Computed properties of VTiSi2C4 (P3m1)

VTiSi2C4 was modelled from WTiSi2C4 (P3m1; itself made from SiC by substitution) by replacing W by V.

Structure relaxed by r2SCAN in our DFT code. Relaxed separately: the hybrid HSE06 (our DFT code) and PBEsol (our DFT code).

Computing times, on virtual CPUs of a shared AMD EPYC server
Method | k-points | One run
r2SCAN (our DFT code) | 15×15×4 | 52 s on 1 CPU
PBEsol (our DFT code) | 15×15×4 | 35 s on 1 CPU
r2SCAN (our DFT code, second run) | 15×15×4 | 42 s on 1 CPU
HSE06 (our DFT code) | 12×12×3 | 58 s on 4 CPUs
RPA@r2SCAN (VASP) | n/a | not given
One run is the wall time to compute the 8-atom cell from scratch, at fixed geometry with those k-points, plus any analysis of its bands, orbitals and charges, which differs between methods. The RPA's time for a cell covers about twenty starts of its program, on the primitive cell and several k-meshes, which count as one run.

The formation energy's elemental references include diamond-cubic C. HSE06 tends to make a metal's bands too wide and its moments too large, so a GGA is often nearer to measurement. The density of states is a broadened average over interpolated bands, and can be 20% or more from the value at the Fermi level itself. A review of the runs doubts the density of states, as the average over energy may be far from the value at the Fermi level itself, and can even change the other way.

{"space_group": "P3m1 (No. 156)", "abc_angstrom": [3.151, 3.151, 10.496], "angles": [90, 90, 120], "sites": [["C", "1a", 0, 0, 0.7396], ["C", "1c", 0.6667, 0.3333, 0.2673], ["C", "1b", 0.3333, 0.6667, 0.5029], ["C", "1b", 0.3333, 0.6667, 0.9903], ["Si", "1c", 0.6667, 0.3333, 0.4444], ["Si", "1b", 0.3333, 0.6667, 0.6849], ["Ti", "1b", 0.3333, 0.6667, 0.1914], ["V", "1a", 0, 0, 0.9311]]}

Formation energy (eV/atom): r2SCAN gives −0.194, HSE06 gives −0.142, PBEsol gives −0.058
Volume per atom (Å³): r2SCAN gives 11.29, HSE06 gives 11.16, PBEsol gives 11.17
Bulk modulus (GPa): PBEsol gives 204
Density of states at E_F (states/eV per atom): r2SCAN gives 0.28, HSE06 gives 0.16, PBEsol gives 0.30
Shear modulus (GPa): PBEsol gives 71
Debye temperature from elasticity (K): PBEsol gives 649

It has no band gap in r2SCAN. It has none in HSE06 either.

At 0 K, r2SCAN finds no imaginary vibration at the zone centre. The RPA's numerical error is about 5 meV per atom in a crystal with a clear gap and 15 in one without, or at times three times that, so it doesn't resolve smaller differences. In RPA@r2SCAN (VASP), at the r2SCAN geometry, this crystal's formation energy from the elements is −0.070 eV/atom.